Relaxed structures: HfZr2NbN4

In HfZr2NbN4, one N atom in 16 (next to 3 Nb and 3 Zr) was replaced by B, C or O. All runs used one cell of 32 atoms, in which the atoms and the lattice relaxed.

B substituting for N (next to 3 Nb and 3 Zr) in HfZr2NbN4 (P-6m2), 1 in 16, relaxed in PBEsol (VASP):
{"group": "P3m1", "cell": {"a": 6.238, "c": 10.847}, "sites": [["B", "1a", 0, 0, 0.8827], ["Hf", "1c", "2/3", "1/3", 0.4987], ["Hf", "3d", 0.1663, 0.3326, 0.4996], ["N", "1a", 0, 0, 0.1205], ["N", "1a", 0, 0, 0.3758], ["N", "1a", 0, 0, 0.6207], ["N", "3d", 0.0002, 0.5001, 0.3762], ["N", "3d", 0.0004, 0.5002, 0.8809], ["N", "3d", 0.0034, 0.5017, 0.6221], ["N", "3d", 0.5029, 0.0058, 0.1211], ["Nb", "1c", "2/3", "1/3", 0.9997], ["Nb", "3d", 0.1691, 0.3383, 0.0001], ["Zr", "1b", "1/3", "2/3", 0.2512], ["Zr", "1b", "1/3", "2/3", 0.7503], ["Zr", "3d", 0.3327, 0.1663, 0.2502], ["Zr", "3d", 0.3358, 0.1679, 0.75]]}

C substituting for N (next to 3 Nb and 3 Zr) in HfZr2NbN4 (P-6m2), 1 in 16, relaxed in PBEsol (VASP):
{"group": "P3m1", "cell": {"a": 6.209, "c": 10.879}, "sites": [["C", "1a", 0, 0, 0.8813], ["Hf", "1c", "2/3", "1/3", 0.5], ["Hf", "3d", 0.1665, 0.3331, 0.4997], ["N", "1a", 0, 0, 0.1208], ["N", "1a", 0, 0, 0.3766], ["N", "1a", 0, 0, 0.6214], ["N", "3d", 0.0002, 0.5001, 0.3767], ["N", "3d", 0.0015, 0.5008, 0.6224], ["N", "3d", 0.5001, 0.0002, 0.8806], ["N", "3d", 0.5013, 0.0026, 0.1202], ["Nb", "1c", "2/3", "1/3", 0.0002], ["Nb", "3d", 0.1665, 0.333, 0.9995], ["Zr", "1b", "1/3", "2/3", 0.2507], ["Zr", "1b", "1/3", "2/3", 0.7493], ["Zr", "3d", 0.3331, 0.1665, 0.7499], ["Zr", "3d", 0.3334, 0.1667, 0.2508]]}

O substituting for N (next to 3 Nb and 3 Zr) in HfZr2NbN4 (P-6m2), 1 in 16, relaxed in PBEsol (VASP):
{"group": "P3m1", "cell": {"a": 6.179, "c": 10.962}, "sites": [["Hf", "1c", "2/3", "1/3", 0.4987], ["Hf", "3d", 0.1666, 0.3332, 0.5002], ["N", "1a", 0, 0, 0.1176], ["N", "1a", 0, 0, 0.3777], ["N", "1a", 0, 0, 0.6238], ["N", "3d", 0.0005, 0.5002, 0.8807], ["N", "3d", 0.0018, 0.5009, 0.1198], ["N", "3d", 0.5, 0, 0.3779], ["N", "3d", 0.5002, 0.0005, 0.6224], ["Nb", "1c", "2/3", "1/3", 0.9995], ["Nb", "3d", 0.1694, 0.3388, 0.0019], ["O", "1a", 0, 0, 0.8792], ["Zr", "1b", "1/3", "2/3", 0.2527], ["Zr", "1b", "1/3", "2/3", 0.7487], ["Zr", "3d", 0.3331, 0.1666, 0.2515], ["Zr", "3d", 0.3372, 0.1686, 0.7463]]}
